Relaxed structures: FeCo3Si4

In FeCo3Si4, a fraction x of the Fe atoms was replaced by Mn. Every composition used one cell of 16 atoms with 2 of these sites, and the atoms and the lattice relaxed.

MnCo3Si4 (R3), spin-polarized, relaxed in PBEsol (VASP):
{"group": "R3", "cell": {"a": 6.249, "c": 7.638}, "sites": [["Co", "9b", 0.0976, 0.688, 0.0456], ["Mn", "3a", 0, 0, 0.8595], ["Si", "3a", 0, 0, 0.1563], ["Si", "9b", 0.0453, 0.27, 0.6158]]}
